Relaxed structures: Sr5N2S2

In Sr5N2S2, a fraction x of the S atoms was replaced by Se. Every composition used one cell of 9 atoms with 2 of these sites, and the atoms and the lattice relaxed.

Sr5N2S2 (C2/m), relaxed in r2SCAN (VASP):
{"group": "C2/m", "cell": {"a": 13.99, "b": 4.92, "c": 8.083, "beta": 125.08}, "sites": [["N", "4i", 0.1113, 0, 0.4184], ["S", "4i", 0.1214, 0.5, 0.968], ["Sr", "2a", 0, 0, 0], ["Sr", "4i", 0.1208, 0, 0.7378], ["Sr", "4i", 0.1468, 0.5, 0.3765]]}

Sr5N2S2 (C2/m), relaxed in PBEsol (VASP):
{"group": "C2/m", "cell": {"a": 13.833, "b": 4.883, "c": 7.992, "beta": 125.16}, "sites": [["N", "4i", 0.1107, 0, 0.4177], ["S", "4i", 0.1207, 0.5, 0.9673], ["Sr", "2a", 0, 0, 0], ["Sr", "4i", 0.1213, 0, 0.739], ["Sr", "4i", 0.1463, 0.5, 0.3777]]}

Sr5N2S2 (C2/m), relaxed in SG4 (VASP):
{"group": "C2/m", "cell": {"a": 13.832, "b": 4.886, "c": 8.0, "beta": 125.19}, "sites": [["N", "4i", 0.1103, 0, 0.4175], ["S", "4i", 0.1206, 0.5, 0.9674], ["Sr", "2a", 0, 0, 0], ["Sr", "4i", 0.1215, 0, 0.7391], ["Sr", "4i", 0.1459, 0.5, 0.3779]]}

Sr5N2S2 (C2/m), relaxed in LDA (SIESTA):
{"group": "C2/m", "cell": {"a": 13.639, "b": 4.877, "c": 7.849, "beta": 125.12}, "sites": [["N", "4i", 0.1111, 0, 0.4167], ["S", "4i", 0.1204, 0.5, 0.9649], ["Sr", "2a", 0, 0, 0], ["Sr", "4i", 0.1212, 0, 0.7395], ["Sr", "4i", 0.1471, 0.5, 0.3819]]}

Sr5N2SeS (Cm), relaxed in PBEsol (VASP):
{"group": "Cm", "cell": {"a": 13.945, "b": 4.951, "c": 8.011, "beta": 125.02}, "sites": [["N", "2a", 0.1124, 0, 0.416], ["N", "2a", 0.3884, 0.5, 0.5797], ["S", "2a", 0.1191, 0.5, 0.9645], ["Se", "2a", 0.377, 0, 0.0341], ["Sr", "2a", 0.0078, 0, 0.0101], ["Sr", "2a", 0.115, 0, 0.7292], ["Sr", "2a", 0.1508, 0.5, 0.3877], ["Sr", "2a", 0.3549, 0, 0.6203], ["Sr", "2a", 0.3745, 0.5, 0.2583]]}

Sr5N2SeS (Cm), relaxed in SG4 (VASP):
{"group": "Cm", "cell": {"a": 13.944, "b": 4.954, "c": 8.018, "beta": 125.06}, "sites": [["N", "2a", 0.112, 0, 0.4156], ["N", "2a", 0.3887, 0.5, 0.5799], ["S", "2a", 0.1189, 0.5, 0.9645], ["Se", "2a", 0.3772, 0, 0.034], ["Sr", "2a", 0.0079, 0, 0.0102], ["Sr", "2a", 0.1151, 0, 0.7292], ["Sr", "2a", 0.1505, 0.5, 0.3884], ["Sr", "2a", 0.3553, 0, 0.62], ["Sr", "2a", 0.3743, 0.5, 0.2581]]}

Sr5N2SeS (Cm), relaxed in LDA (SIESTA):
{"group": "Cm", "cell": {"a": 13.714, "b": 4.946, "c": 7.851, "beta": 124.79}, "sites": [["N", "2a", 0.1128, 0, 0.8103], ["N", "2a", 0.3879, 0.5, 0.1937], ["S", "2a", 0.119, 0.5, 0.2763], ["Se", "2a", 0.3775, 0, 0.7185], ["Sr", "2a", 0.0073, 0, 0.0065], ["Sr", "2a", 0.1152, 0, 0.5], ["Sr", "2a", 0.1516, 0.5, 0.9103], ["Sr", "2a", 0.3536, 0, 0.0925], ["Sr", "2a", 0.3752, 0.5, 0.4919]]}

Sr5N2Se2 (C2/m), relaxed in r2SCAN (VASP):
{"group": "C2/m", "cell": {"a": 14.205, "b": 5.057, "c": 8.103, "beta": 124.73}, "sites": [["N", "4i", 0.1136, 0, 0.8091], ["Se", "4i", 0.1221, 0.5, 0.2812], ["Sr", "2a", 0, 0, 0], ["Sr", "4i", 0.1183, 0, 0.506], ["Sr", "4i", 0.1502, 0.5, 0.9132]]}

Sr5N2Se2 (C2/m), relaxed in SG4 (VASP):
{"group": "C2/m", "cell": {"a": 14.012, "b": 5.03, "c": 8.007, "beta": 124.72}, "sites": [["N", "4i", 0.1126, 0, 0.8084], ["Se", "4i", 0.1213, 0.5, 0.2803], ["Sr", "2a", 0, 0, 0], ["Sr", "4i", 0.1189, 0, 0.5057], ["Sr", "4i", 0.1497, 0.5, 0.9091]]}

Sr5N2Se2 (C2/m), relaxed in LDA (SIESTA):
{"group": "C2/m", "cell": {"a": 13.772, "b": 5.021, "c": 7.835, "beta": 124.39}, "sites": [["N", "4i", 0.1136, 0, 0.8113], ["Se", "4i", 0.1213, 0.5, 0.2828], ["Sr", "2a", 0, 0, 0], ["Sr", "4i", 0.1184, 0, 0.5044], ["Sr", "4i", 0.1512, 0.5, 0.9064]]}
